Relaxed structures: Co3Ni3Cu

In Co3Ni3Cu, one Ni atom in 12 was replaced by Zn or Pt. All runs used one cell of 28 atoms, in which the atoms and the lattice relaxed.

Zn substituting for Ni in Co3Ni3Cu (P63/m), 1 in 12, spin-polarized, relaxed in r2SCAN:
28
Lattice="6.5825 0.0046 0 -3.2873 5.6904 0 0 0 8.1003" pbc="T T T"
Co 2.857 0.569 1.013
Ni 0.451 1.365 1.013
Co 4.691 2.152 1.013
Co 2.319 2.94 1.013
Cu -0.007 3.795 1.013
Zn -2.37 4.636 1.013
Ni 1.873 5.411 1.013
Ni 5.653 1.056 3.03
Cu 3.3 1.903 3.039
Co 0.942 2.729 3.041
Co 0.461 5.141 3.04
Ni 1.411 0.29 3.058
Co -1.383 3.495 3.069
Ni 2.832 4.344 3.068
Co 2.833 0.564 5.063
Ni 0.438 1.347 5.063
Co 4.692 2.187 5.063
Co 2.361 2.967 5.063
Cu 0.013 3.807 5.063
Ni -2.349 4.635 5.063
Ni 1.897 5.433 5.063
Ni 1.411 0.29 7.068
Ni 5.653 1.056 7.096
Cu 3.3 1.903 7.086
Co 0.942 2.729 7.084
Co -1.383 3.495 7.057
Ni 2.832 4.344 7.057
Co 0.461 5.141 7.085

Zn substituting for Ni in Co3Ni3Cu (P63/m), 1 in 12, spin-polarized, relaxed in PBEsol:
28
Lattice="6.5303 -0.002 0 -3.2669 5.6502 0 0 0 8.0495" pbc="T T T"
Co 2.834 0.562 1.006
Ni 0.465 1.352 1.006
Co 4.651 2.13 1.006
Co 2.299 2.912 1.006
Cu -0.005 3.766 1.006
Zn -2.363 4.583 1.006
Ni 1.84 5.392 1.006
Ni 1.407 0.266 3.037
Ni 5.616 1.07 3.017
Cu 3.272 1.888 3.02
Co 0.933 2.714 3.02
Co -1.374 3.474 3.048
Ni 2.778 4.309 3.04
Co 0.446 5.105 3.021
Co 2.818 0.55 5.031
Ni 0.472 1.338 5.031
Co 4.655 2.163 5.031
Co 2.333 2.93 5.031
Cu 0.011 3.773 5.031
Ni -2.344 4.573 5.031
Ni 1.866 5.4 5.031
Ni 1.407 0.266 7.025
Ni 5.616 1.07 7.045
Cu 3.272 1.888 7.042
Co 0.933 2.714 7.042
Co -1.374 3.474 7.014
Ni 2.778 4.309 7.022
Co 0.446 5.105 7.041

Pt substituting for Ni in Co3Ni3Cu (P63/m), 1 in 12, spin-polarized, relaxed in r2SCAN:
28
Lattice="6.6095 -0.0105 0 -3.3139 5.7324 0 0 0 8.1138" pbc="T T T"
Co 2.884 0.568 1.014
Ni 0.445 1.386 1.014
Co 4.722 2.127 1.014
Co 2.322 2.935 1.014
Cu 0.028 3.803 1.014
Pt -2.371 4.646 1.014
Ni 1.863 5.444 1.014
Cu 3.307 1.912 3.045
Co 0.442 5.183 3.047
Ni 1.4 0.31 3.088
Ni 5.664 1.06 3.051
Co 0.938 2.747 3.053
Co -1.383 3.523 3.083
Ni 2.807 4.367 3.091
Co 2.851 0.557 5.071
Ni 0.446 1.356 5.071
Co 4.707 2.177 5.071
Co 2.358 2.968 5.071
Cu 0.01 3.826 5.071
Ni -2.369 4.659 5.071
Ni 1.893 5.452 5.071
Ni 1.4 0.31 7.054
Ni 5.664 1.06 7.091
Cu 3.307 1.912 7.097
Co 0.938 2.747 7.089
Co -1.383 3.523 7.06
Ni 2.807 4.367 7.051
Co 0.442 5.183 7.095

Pt substituting for Ni in Co3Ni3Cu (P63/m), 1 in 12, spin-polarized, relaxed in PBEsol:
28
Lattice="6.5563 -0.0036 0 -3.2813 5.6784 0 0 0 8.0734" pbc="T T T"
Co 2.851 0.572 1.009
Ni 0.462 1.377 1.009
Co 4.68 2.122 1.009
Co 2.307 2.915 1.009
Cu 0.032 3.775 1.009
Pt -2.358 4.593 1.009
Ni 1.839 5.426 1.009
Ni 5.631 1.08 3.038
Cu 3.283 1.897 3.031
Co 0.935 2.722 3.038
Co 0.442 5.132 3.033
Ni 1.405 0.285 3.068
Co -1.366 3.485 3.065
Ni 2.765 4.328 3.067
Co 2.837 0.552 5.046
Ni 0.473 1.346 5.046
Co 4.667 2.167 5.046
Co 2.342 2.94 5.046
Cu 0.012 3.79 5.046
Ni -2.356 4.589 5.046
Ni 1.871 5.426 5.046
Ni 1.405 0.285 7.024
Co -1.366 3.485 7.027
Ni 2.765 4.328 7.024
Ni 5.631 1.08 7.054
Cu 3.283 1.897 7.061
Co 0.935 2.722 7.054
Co 0.442 5.132 7.059
